Crystal record: ZrVZn (P-62c)

The starting structure is that of ZrRhSn (P-62c), with Rh replaced by V, and Sn replaced by Zn.

Method
VASP relaxed the atoms and the lattice in PBE, with PBE PAW potentials (V_pv, Zn, Zr_sv), a 520 eV cutoff, Gaussian smearing of 0.1 eV and 4×4×5 k-points along the computed cell's own vectors. The spins are collinear and spin–orbit coupling is left out, so no moment has an orbital part. An atom's moment is the part within a sphere round it, so the atoms' moments needn't add up to the cell's. In a test, such moments on V to Ni lay typically 0.2 to 0.4 μB from measured ordered moments. In a test, a search of spin orders like the one below ended with antiparallel spins for three in four known antiferromagnets, and with parallel ones for seven in eight ferromagnets.

Computing times, on virtual CPUs of a shared Intel Xeon server
Method | k-points | Work | Runs | Total CPU time
PBE (VASP) | 4×4×5 | 1 cell of 18 atoms, relaxed | 7 | 2.6 h
A total includes any relaxation, mostly from another method's geometry, and further runs for band edges, spin states, other properties or references, whose cells and meshes can differ.

The atoms moved far, or the cell changed much in shape, as it relaxed. So its bonds may not be those of the starting structure. The PBE formation energy is against the pure elements, each relaxed by the same method, and has no fitted corrections. In a test on known compounds, such values lay typically 0.05 eV per atom from measured enthalpies, and over 0.18 in one case of ten.

Results
Net spin moment of the 18-atom cell: PBE gives 0.00 μB
Formation energy: PBE gives 0.043 eV/atom
Volume: PBE gives 17.38 Å³ per atom

In PBE the state given has antiparallel spins that cancel, and no gap or one of under 0.1 eV. Its spins started with sizes of 2.5 μB on some of the V. The crystal was first relaxed from a start with parallel spins, and one other pattern of signs was then tried at that geometry. That lay 33 meV per atom of V below the first state, so it was relaxed in its turn and is the one given. The first had parallel spins, with a net moment of 3.18 μB for this cell. An order that wasn't tried may lie lower. The relaxation kept the symmetry of the atoms and their starting spins. Any distortions of under 0.02 Å were then averaged out.

As the formation energy is positive, the crystal is unstable against its elements in this method.

Structure
The crystal is hexagonal (P-62c). Its 18-atom cell in POSCAR format:
ZrVZn
1.0
7.9084 0 0
-3.9542 6.8489 0
0 0 5.7762
V Zn Zr
6 6 6
Direct
0.6667 0.3333 0.924
0.6667 0.3333 0.576
0.3333 0.6667 0.076
0.3333 0.6667 0.424
0 0 0.75
0 0 0.25
0.299 0 0
0.701 0.701 0.5
0 0.299 0.5
0 0.299 0
0.701 0.701 0
0.299 0 0.5
0.6007 0.9547 0.75
0.354 0.3993 0.75
0.0453 0.646 0.75
0.646 0.0453 0.25
0.3993 0.354 0.25
0.9547 0.6007 0.25

Spin moments in μB, in the same order of atoms:
PBE: 0.09 0.09 −0.09 −0.09 1.94 −1.94 0.00 0.00 0.00 0.00 0.00 0.00 0.08 0.08 0.08 −0.08 −0.08 −0.08